Relaxed structures: Zr8C3N5

One point defect at a time was put into Zr8C3N5: C vacancy (site 3 of 3); N vacancy (site 5 of 5); C-on-N antisite (site 5 of 5). The perfect cell has 32 atoms. Its lattice was held, and the atoms relaxed.

Zr8C3N5 (P1), relaxed in PBEsol:
32
Lattice="-5.3945 1.6254 -0.0005 0 6.5014 0 1.9605 3.2507 -11.0896" pbc="T T T"
C 1.946 3.25 -11.066
C 1.946 6.501 -11.066
Zr 0.481 4.876 -10.401
Zr 0.481 8.126 -10.401
N -0.999 6.502 -9.67
N -0.999 9.752 -9.67
Zr -2.477 4.877 -9.012
Zr -2.477 8.127 -9.012
N 1.454 4.877 -8.314
N 1.454 8.127 -8.314
Zr 0 3.251 -7.623
Zr 0 6.501 -7.623
N -1.458 4.876 -6.945
N -1.458 8.127 -6.945
Zr -2.912 3.251 -6.242
Zr -2.912 6.501 -6.242
N -4.386 4.876 -5.583
N -4.386 8.127 -5.583
Zr -0.477 4.876 -4.846
Zr -0.477 8.127 -4.846
C -1.948 3.251 -4.187
C -1.948 6.501 -4.187
Zr -3.424 4.876 -3.467
Zr -3.424 8.127 -3.467
C -4.903 3.251 -2.772
C -4.903 6.502 -2.772
Zr -0.979 3.25 -2.082
Zr -0.979 6.501 -2.082
N -2.462 1.625 -1.368
N -2.462 4.876 -1.368
Zr -3.948 3.251 -0.688
Zr -3.948 6.502 -0.688

A neutral C vacancy (site 3 of 3) in Zr8C3N5 (P1), 32-atom cell, relaxed in PBEsol:
31
Lattice="-5.3945 1.6254 -0.0005 0 6.5014 0 1.9605 3.2507 -11.0896" pbc="T T T"
C -3.435 8.133 -11.071
C 1.952 9.744 -11.067
Zr 0.504 4.877 -10.399
Zr 0.491 8.125 -10.422
N -0.993 6.503 -9.657
N -1.004 9.748 -9.688
Zr -2.477 4.882 -8.997
Zr -2.496 8.121 -9.022
N 1.453 4.879 -8.3
N 1.462 8.124 -8.32
Zr -0.003 3.247 -7.643
Zr 0.018 6.507 -7.613
N -1.461 8.123 -6.953
N -1.455 4.881 -6.935
Zr -2.932 3.248 -6.236
Zr -2.915 6.503 -6.217
N -4.389 4.878 -5.594
N -4.399 8.127 -5.589
Zr -0.512 4.873 -4.927
Zr -0.471 8.13 -4.819
C -1.959 3.255 -4.169
C -1.951 6.495 -4.178
Zr -3.369 4.837 -3.48
Zr -3.394 8.169 -3.513
C -4.902 3.25 -2.77
Zr -1.051 6.548 -2.063
Zr -1.034 3.201 -2.042
N -2.442 1.627 -1.386
N -2.464 4.878 -1.374
Zr -3.952 3.25 -0.715
Zr -3.895 6.502 -0.602

A neutral N vacancy (site 5 of 5) in Zr8C3N5 (P1), 32-atom cell, relaxed in PBEsol:
31
Lattice="-5.3945 1.6254 -0.0005 0 6.5014 0 1.9605 3.2507 -11.0896" pbc="T T T"
C 1.952 3.249 -11.074
C 1.944 6.504 -11.066
Zr 0.469 4.875 -10.432
Zr 0.51 8.129 -10.315
N -0.992 6.496 -9.655
N -1.003 9.756 -9.652
Zr -2.463 4.877 -9.012
Zr -2.479 8.124 -9.032
N 1.454 4.879 -8.31
N 1.459 8.123 -8.313
Zr 0.005 3.255 -7.609
Zr -0.015 6.498 -7.634
N -1.457 8.124 -6.956
N -1.467 4.879 -6.943
Zr -2.913 3.243 -6.255
Zr -2.897 6.509 -6.232
N -4.382 4.88 -5.571
N -4.388 8.126 -5.6
Zr -0.492 8.124 -4.856
Zr -0.483 4.88 -4.83
C -1.947 3.252 -4.194
C -1.955 6.502 -4.19
Zr -3.465 4.875 -3.563
Zr -3.41 8.128 -3.442
C 0.484 1.625 -2.764
C -4.902 6.498 -2.77
Zr -0.925 3.209 -2.093
Zr -0.95 6.548 -2.113
N -2.46 1.625 -1.371
Zr -3.992 6.54 -0.673
Zr -3.965 3.206 -0.641

A neutral C-on-N antisite (site 5 of 5) in Zr8C3N5 (P1), 32-atom cell, relaxed in PBEsol:
32
Lattice="-5.3945 1.6254 -0.0005 0 6.5014 0 1.9605 3.2507 -11.0896" pbc="T T T"
C 1.941 3.256 -11.054
C 1.944 6.497 -11.055
Zr 0.479 4.879 -10.401
Zr 0.468 8.125 -10.4
N -1.002 6.498 -9.66
N -1.001 9.757 -9.662
Zr -2.483 4.878 -9.011
Zr -2.482 8.127 -9.014
N 1.456 4.876 -8.315
N 1.463 8.128 -8.301
Zr -0.003 3.251 -7.627
Zr 0.004 6.5 -7.621
N -1.461 4.874 -6.945
N -1.463 8.128 -6.948
Zr -2.908 3.25 -6.234
Zr -2.912 6.501 -6.244
N -4.392 4.875 -5.598
N -4.387 8.126 -5.582
Zr -0.473 4.877 -4.844
Zr -0.472 8.125 -4.848
C -1.944 3.246 -4.196
C -1.944 6.505 -4.197
Zr -3.425 4.878 -3.469
Zr -3.424 8.124 -3.466
C -4.897 3.246 -2.78
C -4.901 6.506 -2.781
Zr -0.981 3.251 -2.08
Zr -0.983 6.501 -2.08
N -2.462 1.626 -1.369
C -2.462 4.876 -1.369
Zr -3.937 3.252 -0.693
Zr -3.939 6.501 -0.69
